Computed properties of Al3Cu2Co2 (C2/m)

This crystal was built from Ru3Rh2Co2 (C2/m; itself made from Co by substitution) by replacing Rh by Cu, then replacing Ru by Al.

How was it computed?
The geometry is from PBEsol (VASP, 500 eV cutoff) under symmetry constraints. Single-point runs followed with r2SCAN (Quantum ESPRESSO) and MS1 (VASP).

Computing times, on virtual CPUs of a shared Intel Xeon server
Method | k-points | One run
PBEsol (VASP) | 13×13×6 | not given
r2SCAN (Quantum ESPRESSO) | 13×13×6 | 19 min on 16 CPUs
MS1 (VASP) | 13×13×6 | not given
PBEsol+DMFT (w2dynamics) | 14×14×6 | not given
One run is the wall time to compute the 7-atom cell from scratch, at fixed geometry with those k-points, plus any analysis of its bands, orbitals and charges, which differs between methods. DMFT's k-points and times are for primitive cells, which can have fewer atoms, and one run covers its bands and all the iterations of its loop.

The cell's proportions changed by 56% as it relaxed. The properties listed below are for a state with no moment on Co. MS1 is a meta-GGA “made simple”, with one fitted parameter. The density of states is a broadened average over interpolated bands, and can be 20% or more from the value at the Fermi level itself.

What does the calculation predict?
Property | Method and value
Formation energy (eV/atom) | PBEsol gives −0.210
Volume per atom (Å³) | PBEsol gives 12.18
Density of states at E_F (states/eV per atom) | PBEsol gives 0.63, r2SCAN gives 0.54, MS1 gives 0.47

It has no band gap in PBEsol, and the states at the Fermi level are mainly Co d. The machine-learned potential MACE-MPA-0 has no result, as it relaxes the crystal to another structure. Dynamical mean-field theory (PBEsol+DMFT in w2dynamics; U = 7.3 eV and J = 0.88 eV on Co d) describes the paramagnet at 600 K. Such results depend on U and J. The paramagnet is a Fermi liquid. It has a mass enhancement of 1.5 and no large unscreened d moment.

Where are the atoms?
The crystal is monoclinic (C2/m). Its primitive cell in POSCAR format:
Al3Cu2Co2
1.0
0 -2.7947 0
-4.3437 1.3973 -0.4369
1.3609 0 -6.8883
Co Al Cu
2 3 2
Direct
0.8605 0.7209 0.6037
0.1395 0.2791 0.3963
0.4143 0.8285 0.3333
0 0 0
0.5857 0.1715 0.6667
0.7202 0.4404 0.1329
0.2798 0.5596 0.8671